Relaxed structures: Nb4MoCN4

One point defect at a time was put into Nb4MoCN4: C vacancy; Nb vacancy (site 4 of 4); Nb-on-Mo antisite. The perfect cell has 40 atoms. Its lattice was held, and the atoms relaxed.

A neutral C vacancy in Nb4MoCN4 (P3m1), 40-atom cell, relaxed in r2SCAN:
{"group": "P3m1", "cell": {"a": 5.893, "c": 14.338}, "sites": [["C", "3d", 0, 0.5, 0.8067], ["Mo", "1c", "2/3", "1/3", 0.9004], ["Mo", "3d", 0.168, 0.3361, 0.9008], ["N", "1a", 0, 0, 0.1985], ["N", "1a", 0, 0, 0.3987], ["N", "1a", 0, 0, 0.5982], ["N", "1a", 0, 0, 0.9948], ["N", "3d", 0.0002, 0.5001, 0.3992], ["N", "3d", 0.0006, 0.5003, 0.1983], ["N", "3d", 0.0013, 0.5006, 0.5996], ["N", "3d", 0.5, 0, 0.9983], ["Nb", "1c", "2/3", "1/3", 0.0991], ["Nb", "1c", "2/3", "1/3", 0.2993], ["Nb", "1c", "2/3", "1/3", 0.4999], ["Nb", "1c", "2/3", "1/3", 0.703], ["Nb", "3d", 0.166, 0.332, 0.7006], ["Nb", "3d", 0.1665, 0.3329, 0.098], ["Nb", "3d", 0.1665, 0.333, 0.5], ["Nb", "3d", 0.1667, 0.3333, 0.2991]]}

A neutral C vacancy in Nb4MoCN4 (P3m1), 40-atom cell, relaxed in PBEsol:
{"group": "P3m1", "cell": {"a": 5.856, "c": 14.242}, "sites": [["C", "3d", 0.3337, 0.1668, 0.8062], ["Mo", "1a", 0, 0, 0.9005], ["Mo", "3d", 0.5011, 0.0023, 0.901], ["N", "1b", "1/3", "2/3", 0.1987], ["N", "1b", "1/3", "2/3", 0.3989], ["N", "1b", "1/3", "2/3", 0.5984], ["N", "1b", "1/3", "2/3", 0.9946], ["N", "3d", 0.3334, 0.1667, 0.9981], ["N", "3d", 0.3336, 0.1668, 0.3994], ["N", "3d", 0.3341, 0.167, 0.1984], ["N", "3d", 0.3351, 0.1676, 0.5998], ["Nb", "1a", 0, 0, 0.0991], ["Nb", "1a", 0, 0, 0.2993], ["Nb", "1a", 0, 0, 0.5], ["Nb", "1a", 0, 0, 0.7027], ["Nb", "3d", 0.0003, 0.5001, 0.5], ["Nb", "3d", 0.0004, 0.5002, 0.098], ["Nb", "3d", 0.0018, 0.5009, 0.7005], ["Nb", "3d", 0.5, 0, 0.2991]]}

A neutral Nb vacancy (site 4 of 4) in Nb4MoCN4 (P3m1), 40-atom cell, relaxed in r2SCAN:
{"group": "P3m1", "cell": {"a": 5.893, "c": 14.338}, "sites": [["C", "1a", 0, 0, 0.8073], ["C", "3d", 0.5011, 0.0022, 0.8091], ["Mo", "1c", "2/3", "1/3", 0.9085], ["Mo", "3d", 0.1686, 0.3371, 0.9012], ["N", "1a", 0, 0, 0.0014], ["N", "1a", 0, 0, 0.1961], ["N", "1a", 0, 0, 0.3994], ["N", "1a", 0, 0, 0.5991], ["N", "3d", 0.0146, 0.5073, 0.9964], ["N", "3d", 0.0172, 0.5086, 0.1997], ["N", "3d", 0.5009, 0.0017, 0.5987], ["N", "3d", 0.501, 0.0019, 0.3969], ["Nb", "1c", "2/3", "1/3", 0.2884], ["Nb", "1c", "2/3", "1/3", 0.4976], ["Nb", "1c", "2/3", "1/3", 0.7026], ["Nb", "3d", 0.1664, 0.3327, 0.7021], ["Nb", "3d", 0.1665, 0.333, 0.4991], ["Nb", "3d", 0.1684, 0.3367, 0.2981], ["Nb", "3d", 0.171, 0.342, 0.099]]}

A neutral Nb vacancy (site 4 of 4) in Nb4MoCN4 (P3m1), 40-atom cell, relaxed in PBEsol:
{"group": "P3m1", "cell": {"a": 5.856, "c": 14.242}, "sites": [["C", "1a", 0, 0, 0.8067], ["C", "3d", 0.5013, 0.0025, 0.8084], ["Mo", "1c", "2/3", "1/3", 0.9085], ["Mo", "3d", 0.1684, 0.3369, 0.9013], ["N", "1a", 0, 0, 0.001], ["N", "1a", 0, 0, 0.1965], ["N", "1a", 0, 0, 0.3996], ["N", "1a", 0, 0, 0.5992], ["N", "3d", 0.0142, 0.5071, 0.9963], ["N", "3d", 0.0171, 0.5086, 0.1999], ["N", "3d", 0.5009, 0.0019, 0.5988], ["N", "3d", 0.5011, 0.0022, 0.3972], ["Nb", "1c", "2/3", "1/3", 0.2888], ["Nb", "1c", "2/3", "1/3", 0.4977], ["Nb", "1c", "2/3", "1/3", 0.7024], ["Nb", "3d", 0.1664, 0.3329, 0.702], ["Nb", "3d", 0.1665, 0.3331, 0.4991], ["Nb", "3d", 0.1683, 0.3365, 0.2982], ["Nb", "3d", 0.1706, 0.3411, 0.0991]]}

A neutral Nb-on-Mo antisite in Nb4MoCN4 (P3m1), 40-atom cell, relaxed in r2SCAN:
{"group": "P3m1", "cell": {"a": 5.893, "c": 14.338}, "sites": [["C", "1a", 0, 0, 0.8064], ["C", "3d", 0.0035, 0.5018, 0.8045], ["Mo", "3d", 0.1664, 0.3329, 0.8995], ["N", "1a", 0, 0, 0.1989], ["N", "1a", 0, 0, 0.3993], ["N", "1a", 0, 0, 0.5984], ["N", "1a", 0, 0, 0.9979], ["N", "3d", 0.0004, 0.5002, 0.1992], ["N", "3d", 0.0009, 0.5004, 0.5986], ["N", "3d", 0.0015, 0.5008, 0.9994], ["N", "3d", 0.5, 0, 0.3993], ["Nb", "1c", "2/3", "1/3", 0.0992], ["Nb", "1c", "2/3", "1/3", 0.2995], ["Nb", "1c", "2/3", "1/3", 0.5001], ["Nb", "1c", "2/3", "1/3", 0.7008], ["Nb", "1c", "2/3", "1/3", 0.8998], ["Nb", "3d", 0.1666, 0.3332, 0.5], ["Nb", "3d", 0.1666, 0.3332, 0.2995], ["Nb", "3d", 0.1671, 0.3342, 0.0987], ["Nb", "3d", 0.1673, 0.3346, 0.7013]]}

A neutral Nb-on-Mo antisite in Nb4MoCN4 (P3m1), 40-atom cell, relaxed in PBEsol:
{"group": "P3m1", "cell": {"a": 5.856, "c": 14.242}, "sites": [["C", "1a", 0, 0, 0.806], ["C", "3d", 0.0038, 0.5019, 0.8041], ["Mo", "3d", 0.1666, 0.3331, 0.8997], ["N", "1a", 0, 0, 0.199], ["N", "1a", 0, 0, 0.3994], ["N", "1a", 0, 0, 0.5985], ["N", "1a", 0, 0, 0.9979], ["N", "3d", 0.0004, 0.5002, 0.1993], ["N", "3d", 0.0008, 0.5004, 0.5988], ["N", "3d", 0.0018, 0.5009, 0.9992], ["N", "3d", 0.5001, 0.0001, 0.3995], ["Nb", "1c", "2/3", "1/3", 0.0991], ["Nb", "1c", "2/3", "1/3", 0.2995], ["Nb", "1c", "2/3", "1/3", 0.5001], ["Nb", "1c", "2/3", "1/3", 0.7007], ["Nb", "1c", "2/3", "1/3", 0.9], ["Nb", "3d", 0.1666, 0.3332, 0.5], ["Nb", "3d", 0.1666, 0.3332, 0.2995], ["Nb", "3d", 0.167, 0.3341, 0.0987], ["Nb", "3d", 0.1672, 0.3344, 0.7011]]}
